Cr5AlSi4 (P4/mmm)

Cr5AlSi4 was built from Fe5AlSi4 (P4/mmm) by replacing Fe by Cr.

Method
r2SCAN: meta-GGA DFT (VASP), gave the structure
PBEsol: plane-wave DFT (VASP), relaxed for itself
PBEsol+SOC: plane-wave DFT (VASP), at the r2SCAN geometry
PET-OMat-S: machine-learned potential, relaxed for itself

Computing times, on virtual CPUs of a shared Intel Xeon server
Method | k-points | One run
r2SCAN (VASP) | 11×11×2 | not given
PBEsol (VASP) | 11×11×2 | not given
PBEsol+SOC (VASP) | 11×11×2 | not given
OFR2 (VASP) | 11×11×2 | not given
PET-OMat-S | n/a | under 1 s on 1 CPU
PBEsol+DMFT (w2dynamics) | 12×12×2 | 17 min on 8 CPUs
One run is the wall time to compute the 10-atom cell from scratch, at fixed geometry with those k-points, plus any analysis of its bands, orbitals and charges, which differs between methods. DMFT's k-points and times are for primitive cells, which can have fewer atoms, and one run covers its bands and all the iterations of its loop.

r2SCAN tends to overstate a metal's moments. The density of states is a broadened average over interpolated bands, and can be 20% or more from the value at the Fermi level itself. The spins were started parallel, and another order may lie lower.

Structure
The crystal is tetragonal, P4/mmm (No. 123), with a = 2.957 Å, c = 14.167 Å. Its sites are Al 1d (1/2, 1/2, 1/2); Si 2h (1/2, 1/2, 0.1047), 2h (1/2, 1/2, 0.2908); Cr 1a (0, 0, 0), 2g (0, 0, 0.1967), 2g (0, 0, 0.3906).

Stability
At 0 K, PET-OMat-S finds it unstable, with imaginary vibration in a supercell of 40 atoms (down to 101i cm⁻¹).

Properties
Formation energy (eV/atom): r2SCAN gives −0.023, PBEsol gives −0.110, PET-OMat-S gives −0.068
Spin moment per atom (μB): r2SCAN gives 1.03, PBEsol gives 0.62, PBEsol+SOC gives 0.75
Volume per atom (Å³): r2SCAN gives 12.38, PBEsol gives 11.90, PET-OMat-S gives 12.46
Bulk modulus (GPa): PET-OMat-S gives 130
Density of states at E_F (states/eV per atom): r2SCAN gives 0.53, PBEsol gives 0.96, PBEsol+SOC gives 0.95

It has no band gap in r2SCAN, and the states at the Fermi level are mainly Cr d. Dynamical mean-field theory (PBEsol+DMFT in w2dynamics; U = 4.5 eV and J = 0.7 eV on Cr d) describes the paramagnet at 600 K. Such results depend on U and J. The paramagnet is a bad metal, in which d electrons of Cr scatter too strongly to form quasiparticles, so it has no mass enhancement. It has unscreened d moments of up to 2.0 μB.